Relaxed structures: La3Cu3Sb4

Hydrostatic pressure was applied to La3Cu3Sb4. The atoms and the lattice relaxed at each pressure.

La3Cu3Sb4 (I-43d), relaxed in PBEsol (VASP):
{"group": "I-43d", "cell": {"a": 9.747}, "sites": [["Cu", "12b", 0, 0.25, 0.875], ["La", "12a", 0, 0.25, 0.375], ["Sb", "16c", 0.0801, 0.0801, 0.0801]]}

La3Cu3Sb4 (I-43d), relaxed in MS-PBEl (VASP):
{"group": "I-43d", "cell": {"a": 9.814}, "sites": [["Cu", "12a", 0, 0.25, 0.375], ["La", "12b", 0, 0.25, 0.875], ["Sb", "16c", 0.0793, 0.4207, 0.5793]]}

La3Cu3Sb4 (I-43d), at 2 GPa, relaxed in PBEsol (VASP):
{"group": "I-43d", "cell": {"a": 9.67}, "sites": [["Cu", "12a", 0, 0.25, 0.375], ["La", "12b", 0, 0.25, 0.875], ["Sb", "16c", 0.0807, 0.4193, 0.5807]]}

La3Cu3Sb4 (I-43d), at 4 GPa, relaxed in PBEsol (VASP):
{"group": "I-43d", "cell": {"a": 9.6}, "sites": [["Cu", "12a", 0, 0.25, 0.375], ["La", "12b", 0, 0.25, 0.875], ["Sb", "16c", 0.0812, 0.4188, 0.5812]]}

La3Cu3Sb4 (I-43d), at 6 GPa, relaxed in PBEsol (VASP):
{"group": "I-43d", "cell": {"a": 9.539}, "sites": [["Cu", "12b", 0, 0.25, 0.875], ["La", "12a", 0, 0.25, 0.375], ["Sb", "16c", 0.0817, 0.0817, 0.0817]]}

La3Cu3Sb4 (I-43d), at 6 GPa, relaxed in MS-PBEl (VASP):
{"group": "I-43d", "cell": {"a": 9.592}, "sites": [["Cu", "12a", 0, 0.25, 0.375], ["La", "12b", 0, 0.25, 0.875], ["Sb", "16c", 0.0811, 0.4189, 0.5811]]}
